Relaxed structures: MnPdP

One point defect at a time was put into MnPdP: P vacancy (9-fold site); P vacancy (3-fold site); P-on-Mn antisite. The perfect cell has 27 atoms. Its lattice was held, and the atoms relaxed.

MnPdP (P31m), spin-polarized, relaxed in r2SCAN:
{"group": "P31m", "cell": {"a": 6.153, "c": 3.723}, "sites": [["Mn", "3c", 0, 0.2555, 0.0004], ["P", "1a", 0, 0, 0.5006], ["P", "2b", "1/3", "2/3", 0.9992], ["Pd", "3c", 0, 0.6021, 0.4999]]}

MnPdP (started in P31m), spin-polarized, relaxed in PBEsol:
{"group": "P-62m", "cell": {"a": 5.995, "c": 3.635}, "sites": [["Mn", "3g", 0, 0.7454, 0.5], ["P", "1a", 0, 0, 0], ["P", "2d", "1/3", "2/3", 0.5], ["Pd", "3f", 0, 0.4013, 0]]}

A neutral P vacancy (9-fold site) in MnPdP (P31m), 27-atom cell, spin-polarized, relaxed in r2SCAN:
{"group": "R3m", "cell": {"a": 10.657, "c": 11.17}, "sites": [["Mn", "9b", 0.0839, 0.1679, 0.0152], ["Mn", "9b", 0.0844, 0.1688, 0.6657], ["Mn", "9b", 0.0859, 0.1717, 0.3191], ["P", "3a", 0, 0, 0.4915], ["P", "3a", 0, 0, 0.8386], ["P", "18c", 0.0006, 0.3361, 0.3332], ["Pd", "9b", 0.2035, 0.407, 0.8348], ["Pd", "9b", 0.2044, 0.4089, 0.5036], ["Pd", "9b", 0.2054, 0.4107, 0.1628]]}

A neutral P vacancy (9-fold site) in MnPdP (P31m), 27-atom cell, spin-polarized, relaxed in PBEsol:
{"group": "R3m", "cell": {"a": 10.383, "c": 10.905}, "sites": [["Mn", "9b", 0.083, 0.1659, 0.3297], ["Mn", "9b", 0.0835, 0.167, 0.0033], ["Mn", "9b", 0.0853, 0.1707, 0.6672], ["P", "3a", 0, 0, 0.5008], ["P", "3a", 0, 0, 0.8336], ["P", "18c", 0.0002, 0.3329, 0.6667], ["Pd", "9b", 0.1997, 0.3994, 0.1655], ["Pd", "9b", 0.2002, 0.4005, 0.5004], ["Pd", "9b", 0.205, 0.4101, 0.8334]]}

A neutral P vacancy (3-fold site) in MnPdP (P31m), 27-atom cell, spin-polarized, relaxed in r2SCAN:
{"group": "R3", "cell": {"a": 10.657, "c": 11.17}, "sites": [["Mn", "9b", 0.073, 0.2299, 0.3437], ["Mn", "9b", 0.0785, 0.5083, 0.3247], ["Mn", "9b", 0.0818, 0.2452, 0.0001], ["P", "3a", 0, 0, 0.0022], ["P", "3a", 0, 0, 0.6375], ["P", "9b", 0.0112, 0.3335, 0.8334], ["P", "9b", 0.015, 0.6716, 0.0041], ["Pd", "9b", 0.1897, 0.1268, 0.1731], ["Pd", "9b", 0.19, 0.1176, 0.8245], ["Pd", "9b", 0.1924, 0.7462, 0.1721]]}

A neutral P vacancy (3-fold site) in MnPdP (P31m), 27-atom cell, spin-polarized, relaxed in PBEsol:
{"group": "R3", "cell": {"a": 10.383, "c": 10.905}, "sites": [["Mn", "9b", 0.0809, 0.2475, 0.0036], ["Mn", "9b", 0.0825, 0.5052, 0.9993], ["Mn", "9b", 0.0835, 0.5062, 0.3299], ["P", "3a", 0, 0, 0.0098], ["P", "3a", 0, 0, 0.6576], ["P", "9b", 0.0006, 0.3291, 0.8334], ["P", "9b", 0.0011, 0.6605, 0.6681], ["Pd", "9b", 0.1929, 0.1251, 0.4933], ["Pd", "9b", 0.1938, 0.1304, 0.8331], ["Pd", "9b", 0.1963, 0.1303, 0.1724]]}

A neutral P-on-Mn antisite in MnPdP (P31m), 27-atom cell, spin-polarized, relaxed in r2SCAN:
27
Lattice="3.0766 -5.3287 -3.7234 -6.1531 0 -3.7234 3.0766 5.3287 -3.7234" pbc="T T T"
Pd -1.219 -2.197 -9.28
Pd 2.512 -0.043 -9.28
P -0.039 0.067 -9.301
Pd -1.294 2.242 -9.322
Mn 0.789 -1.367 -7.545
Mn -1.617 0.038 -7.534
Mn 0.775 1.42 -7.534
Mn -2.254 -3.955 -7.352
Mn 4.552 -0.025 -7.352
Mn -2.31 4 -7.373
P -2.896 -1.801 -7.264
P 3.008 1.608 -7.264
P -0.105 0.181 -5.843
Pd 1.81 -3.136 -5.565
Pd -1.062 -2.173 -5.614
Pd 2.413 -0.167 -5.614
Pd -1.256 2.175 -5.586
Pd -3.709 -0.051 -5.538
Pd 1.899 3.187 -5.538
P 0.682 -1.18 -4.167
P -3.074 -1.769 -3.714
Mn -1.484 -0.063 -3.7
Mn 0.797 1.254 -3.7
P -3.041 1.714 -3.725
P 3.069 1.777 -3.714
P 0.037 3.491 -3.725
P -0.06 0.103 -1.688

A neutral P-on-Mn antisite in MnPdP (P31m), 27-atom cell, spin-polarized, relaxed in PBEsol:
27
Lattice="2.9974 -5.1916 -3.635 -5.9947 0 -3.635 2.9974 5.1916 -3.635" pbc="T T T"
Pd -1.271 2.201 -9.198
Pd -1.122 -2.142 -9.092
Pd 2.416 -0.099 -9.092
P -0.042 0.073 -9.108
Mn 0.753 -1.304 -7.308
Mn -1.553 0.057 -7.343
Mn 0.727 1.374 -7.343
Mn -2.241 3.881 -7.288
Mn -2.166 -3.876 -7.203
P -2.701 -1.772 -7.208
Mn 4.44 -0.062 -7.203
P 2.885 1.453 -7.208
P -0.107 0.185 -5.596
Pd -3.593 -0.024 -5.45
Pd -1.248 2.161 -5.466
Pd 1.817 3.1 -5.45
Pd 1.746 -3.024 -5.371
Pd -1 -2.074 -5.418
Pd 2.296 -0.171 -5.418
P -2.972 -1.698 -3.682
P 0.698 -1.208 -3.652
P 2.957 1.725 -3.682
Mn -1.444 -0.018 -3.624
Mn 0.737 1.241 -3.624
P -2.952 1.672 -3.618
P 0.028 3.393 -3.618
P -0.085 0.147 -1.671
